Ti2Ni2AlP (R3m)

This crystal was modelled from Ti2Pt2AlP (R3m; itself made from TiPtGe by substitution) by replacing Pt by Ni.

Method
PBE: plane-wave DFT (VASP), gave the structure
G0W0@PBE: many-body GW (VASP), at the PBE geometry
PET-OMat-S: machine-learned potential, relaxed for itself

Computing times, on virtual CPUs of a shared Intel Xeon (Granite Rapids) server
Method | k-points | One run
PBE (VASP) | 7×7×7 | not given
r2SCAN (our DFT code) | 7×7×7 | 43 s on 1 CPU
r2SCANh (our DFT code) | 4×4×4 | 2.7 min on 1 CPU
G0W0@PBE (VASP) | 3×3×3 | not given
PET-OMat-S | n/a | under 1 s on 1 CPU
One run is the wall time to compute the 6-atom cell from scratch, at fixed geometry with those k-points, plus any analysis of its bands, orbitals and charges, which differs between methods.

The G0W0@PBE k-mesh misses a band edge, which was reached by a step of 0.42 eV along the PBE bands. The properties listed below are for a state with no moment on Ni. The formation energy's elemental references include orthorhombic P.

Structure
The crystal is trigonal (R3m). Its primitive cell in JSON:
{"lattice_angstrom": [[1.9791, 3.4279, 0.0], [-1.9791, 3.4279, 0.0], [0.0, -2.2853, 6.4997]], "species": ["Al", "P", "Ti", "Ti", "Ni", "Ni"], "fractional": [[0.25, 0.25, 0.7501], [0.7514, 0.7514, 0.2543], [0.9999, 0.9999, 0.9997], [0.4992, 0.4992, 0.4975], [0.8722, 0.8722, 0.6167], [0.3772, 0.3772, 0.1316]]}

Stability
At 0 K, PET-OMat-S finds no imaginary vibration in a supercell of 48 atoms.

Properties
Property | Method and value
Band gap (eV) | PBE gives 0.35, G0W0@PBE gives 0.67
Formation energy (eV/atom) | PBE gives −0.679, PET-OMat-S gives −0.668
Volume per atom (Å³) | PBE gives 14.70, PET-OMat-S gives 14.69
Bulk modulus (GPa) | PET-OMat-S gives 140

In PBE the gap is direct; the conduction edge is mainly Ni d and Ti d. PBE in the program GPAW has no result, as it didn't converge within the allowed steps.